Relaxed structures: MgCdZn2O4

Films of MgCdZn2O4 with (100) faces were cut to different thicknesses. Each has the bulk's composition, and bare surfaces. The in-plane lattice was held at the bulk's, and all atoms relaxed.

MgCdZn2O4 (I-4m2), relaxed in HSE06:
{"group": "I-4m2", "cell": {"a": 4.425, "c": 8.669}, "sites": [["Cd", "2c", 0, 0.5, 0.25], ["Mg", "2a", 0, 0, 0], ["O", "4e", 0, 0, 0.2478], ["O", "4f", 0, 0.5, 0.5159], ["Zn", "2b", 0, 0, 0.5], ["Zn", "2d", 0, 0.5, 0.75]]}

The (100) surface of MgCdZn2O4 (I-4m2), 4.4 Å film, relaxed in HSE06:
16
Lattice="4.4252 0 0 0 8.6693 0 0 0 15.211" pbc="T T F"
Cd 0 2.139 6.236
O 2.213 2.328 6.351
O 0 8.528 6.529
Mg 2.213 4.433 6.632
O 0 4.498 6.588
O 2.213 6.471 6.563
Zn 2.213 8.453 6.639
Zn 0 6.497 6.721
Zn 2.213 2.162 8.49
Mg 0 0.098 8.579
O 2.213 0.163 8.623
O 0 2.136 8.648
Zn 0 4.118 8.572
O 2.213 4.193 8.682
O 0 6.663 8.86
Cd 2.213 6.473 8.975

The (100) surface of MgCdZn2O4 (I-4m2), 4.4 Å film, relaxed in PBEsol:
16
Lattice="4.4221 0 0 0 8.6504 0 0 0 15.211" pbc="T T F"
Cd 0 2.125 6.269
O 2.211 2.244 6.364
O 0 4.489 6.54
Mg 2.211 4.422 6.6
O 2.211 6.487 6.551
O 0 8.504 6.564
Zn 0 6.492 6.702
Zn 2.211 8.489 6.655
Zn 2.211 2.167 8.509
Mg 0 0.097 8.611
Zn 0 4.164 8.556
O 2.211 4.179 8.647
O 2.211 0.163 8.671
O 0 2.162 8.66
O 0 6.569 8.847
Cd 2.211 6.45 8.942

The (100) surface of MgCdZn2O4 (I-4m2), 4.4 Å film, relaxed in r2SCAN:
16
Lattice="4.4272 0 0 0 8.6557 0 0 0 15.211" pbc="T T F"
Cd 0 2.13 6.244
O 2.214 2.287 6.357
Mg 2.214 4.426 6.61
O 0 4.494 6.567
O 2.214 6.475 6.56
O 0 8.508 6.553
Zn 2.214 8.466 6.645
Zn 0 6.492 6.708
Zn 2.214 2.164 8.503
Mg 0 0.098 8.601
O 2.214 0.166 8.644
Zn 0 4.139 8.566
O 0 2.147 8.651
O 2.214 4.18 8.658
O 0 6.615 8.854
Cd 2.214 6.457 8.967

The (100) surface of MgCdZn2O4 (I-4m2), 6.6 Å film, relaxed in HSE06:
24
Lattice="4.4252 0 0 0 8.6693 0 0 0 17.422" pbc="T T F"
Cd 0 2.148 6.354
O 2.213 2.196 6.443
O 2.213 6.503 6.42
O 0 4.47 6.627
Zn 0 6.508 6.587
O 0 8.543 6.598
Zn 2.213 8.589 6.615
Mg 2.213 4.38 6.653
Mg 0 0.053 8.711
O 2.213 0.144 8.711
O 0 2.14 8.711
Zn 2.213 2.161 8.711
Zn 0 4.239 8.711
O 2.213 4.202 8.711
Cd 2.213 6.501 8.711
O 0 6.585 8.711
Mg 2.213 4.38 10.769
O 0 4.47 10.795
Zn 0 6.508 10.835
O 0 8.543 10.824
Zn 2.213 8.589 10.807
O 2.213 2.196 10.979
O 2.213 6.503 11.002
Cd 0 2.148 11.068

The (100) surface of MgCdZn2O4 (I-4m2), 6.6 Å film, relaxed in PBEsol:
24
Lattice="4.4221 0 0 0 8.6504 0 0 0 17.422" pbc="T T F"
Cd 0 2.138 6.364
O 2.211 6.502 6.415
O 2.211 2.164 6.452
Mg 2.211 4.374 6.649
O 0 4.464 6.62
Zn 0 6.497 6.587
O 0 8.516 6.602
Zn 2.211 8.579 6.615
Mg 0 0.053 8.711
O 2.211 0.151 8.711
O 0 2.148 8.711
Zn 2.211 2.159 8.711
Zn 0 4.244 8.711
O 2.211 4.188 8.711
O 0 6.549 8.711
Cd 2.211 6.493 8.711
Mg 2.211 4.374 10.773
O 0 4.464 10.802
Zn 0 6.497 10.835
O 0 8.516 10.82
Zn 2.211 8.579 10.807
O 2.211 2.164 10.97
O 2.211 6.502 11.007
Cd 0 2.138 11.058

The (100) surface of MgCdZn2O4 (I-4m2), 6.6 Å film, relaxed in r2SCAN:
24
Lattice="4.4272 0 0 0 8.6557 0 0 0 17.422" pbc="T T F"
Cd 0 2.141 6.351
O 2.214 2.182 6.449
O 2.214 6.499 6.415
Mg 2.214 4.376 6.646
O 0 4.467 6.626
Zn 0 6.5 6.586
O 0 8.523 6.603
Zn 2.214 8.579 6.613
Mg 0 0.055 8.711
O 2.214 0.149 8.711
O 0 2.141 8.711
Zn 2.214 2.16 8.711
Zn 0 4.236 8.711
O 2.214 4.192 8.711
Cd 2.214 6.493 8.711
O 0 6.567 8.711
Mg 2.214 4.376 10.776
O 0 4.467 10.796
Zn 0 6.5 10.836
O 0 8.523 10.819
Zn 2.214 8.579 10.809
O 2.214 2.182 10.973
O 2.214 6.499 11.007
Cd 0 2.141 11.071

The (100) surface of MgCdZn2O4 (I-4m2), 8.8 Å film, relaxed in HSE06:
32
Lattice="4.4252 0 0 0 8.6693 0 0 0 19.633" pbc="T T F"
Cd 0 2.143 6.324
O 2.213 2.2 6.435
O 2.213 6.503 6.442
O 0 4.478 6.616
Zn 0 6.506 6.602
O 0 8.529 6.627
Mg 2.213 4.395 6.665
Zn 2.213 8.57 6.651
O 0 2.148 8.637
Mg 0 0.023 8.732
O 2.213 0.136 8.748
Zn 2.213 2.166 8.656
O 2.213 4.212 8.734
Zn 0 4.296 8.698
O 0 6.544 8.761
Cd 2.213 6.504 8.752
Cd 0 2.169 10.881
O 2.213 2.21 10.872
Mg 2.213 4.358 10.901
O 0 4.471 10.885
O 0 8.547 10.899
Zn 2.213 8.631 10.935
Zn 0 6.501 10.977
O 2.213 6.483 10.996
Mg 0 0.06 12.968
O 2.213 0.143 13.017
Zn 2.213 2.171 13.031
Zn 0 4.235 12.982
O 2.213 4.194 13.006
O 0 2.169 13.191
O 0 6.535 13.198
Cd 2.213 6.478 13.309

The (100) surface of MgCdZn2O4 (I-4m2), 8.8 Å film, relaxed in PBEsol:
32
Lattice="4.4221 0 0 0 8.6504 0 0 0 19.633" pbc="T T F"
Cd 0 2.13 6.335
O 2.211 2.158 6.446
O 2.211 6.505 6.436
O 0 4.47 6.61
Zn 0 6.497 6.609
O 0 8.505 6.64
Mg 2.211 4.389 6.66
Zn 2.211 8.566 6.657
O 0 2.155 8.639
Mg 0 0.025 8.747
Zn 2.211 2.162 8.658
O 2.211 4.196 8.732
Zn 0 4.29 8.698
Cd 2.211 6.494 8.743
O 2.211 0.143 8.766
O 0 6.516 8.764
Cd 0 2.169 10.89
O 2.211 2.191 10.869
Mg 2.211 4.35 10.886
O 0 4.468 10.867
O 0 8.522 10.901
Zn 2.211 8.616 10.935
Zn 0 6.487 10.975
O 2.211 6.48 10.994
Mg 0 0.063 12.973
O 2.211 0.145 13.023
Zn 2.211 2.172 13.024
Zn 0 4.241 12.976
O 2.211 4.18 12.993
O 0 2.18 13.197
O 0 6.484 13.187
Cd 2.211 6.455 13.298

The (100) surface of MgCdZn2O4 (I-4m2), 8.8 Å film, relaxed in r2SCAN:
32
Lattice="4.4272 0 0 0 8.6557 0 0 0 19.633" pbc="T T F"
Cd 0 2.134 6.32
O 2.214 2.181 6.44
O 2.214 6.5 6.438
O 0 4.475 6.615
Zn 0 6.499 6.603
O 0 8.51 6.636
Zn 2.214 8.564 6.65
Mg 2.214 4.39 6.656
O 0 2.147 8.634
Mg 0 0.025 8.739
Zn 2.214 2.163 8.659
O 2.214 4.201 8.73
Zn 0 4.289 8.699
Cd 2.214 6.496 8.748
O 2.214 0.141 8.756
O 0 6.531 8.763
Cd 0 2.168 10.885
O 2.214 2.203 10.87
Mg 2.214 4.353 10.894
O 0 4.469 10.877
O 0 8.529 10.903
Zn 2.214 8.617 10.934
Zn 0 6.491 10.974
O 2.214 6.475 10.999
Mg 0 0.062 12.977
O 2.214 0.147 13.018
Zn 2.214 2.171 13.03
Zn 0 4.237 12.983
O 2.214 4.182 12.997
O 0 2.173 13.195
O 0 6.509 13.193
Cd 2.214 6.462 13.313

The (100) surface of MgCdZn2O4 (I-4m2), 11.1 Å film, relaxed in HSE06:
40
Lattice="4.4252 0 0 0 8.6693 0 0 0 21.844" pbc="T T F"
Cd 0 2.144 6.338
O 2.213 2.198 6.436
O 2.213 6.501 6.426
O 0 4.475 6.631
Zn 0 6.504 6.595
O 0 8.529 6.631
Zn 2.213 8.58 6.647
Mg 2.213 4.383 6.671
Mg 0 0.031 8.743
O 2.213 0.143 8.746
O 0 2.148 8.654
Zn 2.213 2.166 8.671
O 2.213 4.199 8.748
Zn 0 4.285 8.722
Cd 2.213 6.501 8.713
O 0 6.548 8.756
Zn 2.213 0.012 10.922
Cd 0 2.174 10.922
O 2.213 2.188 10.922
Mg 2.213 4.33 10.922
O 0 4.461 10.922
Zn 0 6.506 10.922
O 2.213 6.486 10.922
O 0 8.559 10.922
Mg 0 0.031 13.101
O 2.213 0.143 13.098
O 2.213 4.199 13.096
Zn 0 4.285 13.122
O 0 6.548 13.088
Cd 2.213 6.501 13.131
O 0 2.148 13.19
Zn 2.213 2.166 13.173
Mg 2.213 4.383 15.173
O 0 4.475 15.213
Zn 0 6.504 15.249
O 0 8.529 15.213
Zn 2.213 8.58 15.197
O 2.213 2.198 15.408
O 2.213 6.501 15.418
Cd 0 2.144 15.506

The (100) surface of MgCdZn2O4 (I-4m2), 11.1 Å film, relaxed in PBEsol:
40
Lattice="4.4221 0 0 0 8.6504 0 0 0 21.844" pbc="T T F"
Cd 0 2.13 6.344
O 2.211 2.158 6.445
O 2.211 6.502 6.417
O 0 4.468 6.623
Zn 0 6.494 6.599
O 0 8.503 6.644
Mg 2.211 4.375 6.666
Zn 2.211 8.574 6.653
O 0 2.157 8.653
Zn 2.211 2.163 8.675
O 2.211 4.186 8.748
Zn 0 4.282 8.722
Cd 2.211 6.49 8.706
Mg 0 0.032 8.756
O 2.211 0.15 8.762
O 0 6.514 8.759
Zn 2.211 0.01 10.922
Cd 0 2.173 10.922
O 2.211 2.177 10.922
Mg 2.211 4.325 10.922
O 0 4.458 10.922
Zn 0 6.49 10.922
O 2.211 6.484 10.922
O 0 8.534 10.922
Mg 0 0.032 13.089
O 2.211 0.15 13.082
O 2.211 4.186 13.096
Zn 0 4.282 13.122
O 0 6.514 13.085
Cd 2.211 6.49 13.138
O 0 2.157 13.191
Zn 2.211 2.163 13.17
Mg 2.211 4.375 15.178
O 0 4.468 15.221
Zn 0 6.494 15.245
O 0 8.503 15.2
Zn 2.211 8.574 15.191
O 2.211 2.158 15.399
O 2.211 6.502 15.427
Cd 0 2.13 15.5

The (100) surface of MgCdZn2O4 (I-4m2), 11.1 Å film, relaxed in r2SCAN:
40
Lattice="4.4272 0 0 0 8.6557 0 0 0 21.844" pbc="T T F"
Cd 0 2.135 6.335
O 2.214 2.179 6.441
O 2.214 6.498 6.419
O 0 4.472 6.63
Zn 0 6.496 6.594
O 0 8.508 6.641
Zn 2.214 8.573 6.647
Mg 2.214 4.377 6.662
O 0 2.149 8.651
Zn 2.214 2.164 8.675
O 2.214 4.189 8.746
Zn 0 4.28 8.723
Cd 2.214 6.492 8.708
Mg 0 0.032 8.751
O 2.214 0.148 8.754
O 0 6.531 8.761
Zn 2.214 0.01 10.922
Cd 0 2.173 10.922
O 2.214 2.186 10.922
Mg 2.214 4.327 10.922
O 0 4.459 10.922
Zn 0 6.495 10.922
O 2.214 6.478 10.922
O 0 8.542 10.922
Mg 0 0.032 13.093
O 2.214 0.148 13.091
O 2.214 4.189 13.099
Zn 0 4.28 13.121
O 0 6.531 13.084
Cd 2.214 6.492 13.136
O 0 2.149 13.193
Zn 2.214 2.164 13.169
Mg 2.214 4.377 15.182
O 0 4.472 15.214
Zn 0 6.496 15.25
O 0 8.508 15.203
Zn 2.214 8.573 15.197
O 2.214 2.179 15.403
O 2.214 6.498 15.425
Cd 0 2.135 15.509
